Relaxed structures: Sc4Co2NiZn

A uniaxial stress strained Sc4Co2NiZn along [1-100]. Positive strain is tensile. Indices refer to the conventional cell of the ordered crystal (R-3m). On the cubic axes of the simpler crystal in which Ni and Zn aren't told apart, [1-100] is of the type <211>. The atoms and the rest of the lattice relaxed, so that the only stress is the imposed one.

Sc4Co2NiZn (R-3m), relaxed in PBEsol:
{"group": "R-3m", "cell": {"a": 4.437, "c": 21.808}, "sites": [["Co", "6c", 0, 0, 0.2499], ["Ni", "3a", 0, 0, 0], ["Sc", "6c", 0, 0, 0.1216], ["Sc", "6c", 0, 0, 0.3723], ["Zn", "3b", 0, 0, 0.5]]}

Sc4Co2NiZn (R-3m), relaxed in HSE06:
{"group": "R-3m", "cell": {"a": 4.482, "c": 22.008}, "sites": [["Co", "6c", 0, 0, 0.2502], ["Ni", "3a", 0, 0, 0], ["Sc", "6c", 0, 0, 0.122], ["Sc", "6c", 0, 0, 0.3725], ["Zn", "3b", 0, 0, 0.5]]}

Sc4Co2NiZn (R-3m), +1.5% uniaxial strain along [1-100], relaxed in r2SCAN:
{"group": "C2/m", "cell": {"a": 7.869, "b": 4.452, "c": 7.757, "beta": 109.83}, "sites": [["Co", "4i", 0.2494, 0, 0.75], ["Ni", "2a", 0, 0, 0], ["Sc", "4i", 0.1233, 0, 0.3658], ["Sc", "4i", 0.1276, 0.5, 0.8832], ["Zn", "2d", 0, 0.5, 0.5]]}

Sc4Co2NiZn (R-3m), +1.5% uniaxial strain along [1-100], relaxed in PBEsol:
{"group": "C2/m", "cell": {"a": 7.801, "b": 4.414, "c": 7.694, "beta": 109.82}, "sites": [["Co", "4i", 0.2491, 0, 0.7495], ["Ni", "2a", 0, 0, 0], ["Sc", "4i", 0.1232, 0, 0.3653], ["Sc", "4i", 0.1277, 0.5, 0.8836], ["Zn", "2d", 0, 0.5, 0.5]]}

Sc4Co2NiZn (R-3m), +1.5% uniaxial strain along [1-100], relaxed in HSE06:
{"group": "C2/m", "cell": {"a": 7.88, "b": 4.46, "c": 7.778, "beta": 109.95}, "sites": [["Co", "4i", 0.2498, 0, 0.7505], ["Ni", "2a", 0, 0, 0], ["Sc", "4i", 0.1233, 0, 0.3661], ["Sc", "4i", 0.1275, 0.5, 0.883], ["Zn", "2d", 0, 0.5, 0.5]]}

Sc4Co2NiZn (R-3m), +3% uniaxial strain along [1-100], relaxed in r2SCAN:
{"group": "C2/m", "cell": {"a": 7.985, "b": 4.429, "c": 7.749, "beta": 110.22}, "sites": [["Co", "4i", 0.2488, 0, 0.7498], ["Ni", "2a", 0, 0, 0], ["Sc", "4i", 0.1248, 0, 0.3661], ["Sc", "4i", 0.1275, 0.5, 0.8836], ["Zn", "2d", 0, 0.5, 0.5]]}

Sc4Co2NiZn (R-3m), +3% uniaxial strain along [1-100], relaxed in PBEsol:
{"group": "C2/m", "cell": {"a": 7.916, "b": 4.39, "c": 7.683, "beta": 110.2}, "sites": [["Co", "4i", 0.2484, 0, 0.7493], ["Ni", "2a", 0, 0, 0], ["Sc", "4i", 0.1248, 0, 0.3655], ["Sc", "4i", 0.1277, 0.5, 0.8841], ["Zn", "2d", 0, 0.5, 0.5]]}

Sc4Co2NiZn (R-3m), +3% uniaxial strain along [1-100], relaxed in HSE06:
{"group": "C2/m", "cell": {"a": 7.997, "b": 4.438, "c": 7.778, "beta": 110.43}, "sites": [["Co", "4i", 0.2494, 0, 0.7502], ["Ni", "2a", 0, 0, 0], ["Sc", "4i", 0.1246, 0, 0.3662], ["Sc", "4i", 0.1275, 0.5, 0.8835], ["Zn", "2d", 0, 0.5, 0.5]]}

Sc4Co2NiZn (R-3m), +4.5% uniaxial strain along [1-100], relaxed in r2SCAN:
{"group": "C2/m", "cell": {"a": 8.101, "b": 4.405, "c": 7.742, "beta": 110.58}, "sites": [["Co", "4i", 0.2482, 0, 0.7496], ["Ni", "2a", 0, 0, 0], ["Sc", "4i", 0.1262, 0, 0.3662], ["Sc", "4i", 0.1275, 0.5, 0.8841], ["Zn", "2d", 0, 0.5, 0.5]]}

Sc4Co2NiZn (R-3m), +4.5% uniaxial strain along [1-100], relaxed in PBEsol:
{"group": "C2/m", "cell": {"a": 8.031, "b": 4.366, "c": 7.675, "beta": 110.56}, "sites": [["Co", "4i", 0.2477, 0, 0.749], ["Ni", "2a", 0, 0, 0], ["Sc", "4i", 0.1263, 0, 0.3657], ["Sc", "4i", 0.1277, 0.5, 0.8846], ["Zn", "2d", 0, 0.5, 0.5]]}

Sc4Co2NiZn (R-3m), +4.5% uniaxial strain along [1-100], relaxed in HSE06:
{"group": "C2/m", "cell": {"a": 8.113, "b": 4.412, "c": 7.781, "beta": 110.89}, "sites": [["Co", "4i", 0.2492, 0, 0.7499], ["Ni", "2a", 0, 0, 0], ["Sc", "4i", 0.1259, 0, 0.3661], ["Sc", "4i", 0.1274, 0.5, 0.884], ["Zn", "2d", 0, 0.5, 0.5]]}

Sc4Co2NiZn (R-3m), +4.5% uniaxial strain along [1-100], other dimensions held, relaxed in r2SCAN:
{"group": "C2/m", "cell": {"a": 8.101, "b": 4.476, "c": 7.808, "beta": 110.23}, "sites": [["Co", "4i", 0.2487, 0, 0.75], ["Ni", "2a", 0, 0, 0], ["Sc", "4i", 0.1252, 0, 0.3658], ["Sc", "4i", 0.1277, 0.5, 0.8843], ["Zn", "2d", 0, 0.5, 0.5]]}

Sc4Co2NiZn (R-3m), +4.5% uniaxial strain along [1-100], other dimensions held, relaxed in PBEsol:
{"group": "C2/m", "cell": {"a": 8.031, "b": 4.437, "c": 7.747, "beta": 110.22}, "sites": [["Co", "4i", 0.2483, 0, 0.7495], ["Ni", "2a", 0, 0, 0], ["Sc", "4i", 0.1251, 0, 0.3652], ["Sc", "4i", 0.1279, 0.5, 0.8848], ["Zn", "2d", 0, 0.5, 0.5]]}

Sc4Co2NiZn (R-3m), +4.5% uniaxial strain along [1-100], other dimensions held, relaxed in HSE06:
{"group": "C2/m", "cell": {"a": 8.113, "b": 4.482, "c": 7.819, "beta": 110.23}, "sites": [["Co", "4i", 0.2492, 0, 0.7502], ["Ni", "2a", 0, 0, 0], ["Sc", "4i", 0.1252, 0, 0.366], ["Sc", "4i", 0.1276, 0.5, 0.8842], ["Zn", "2d", 0, 0.5, 0.5]]}
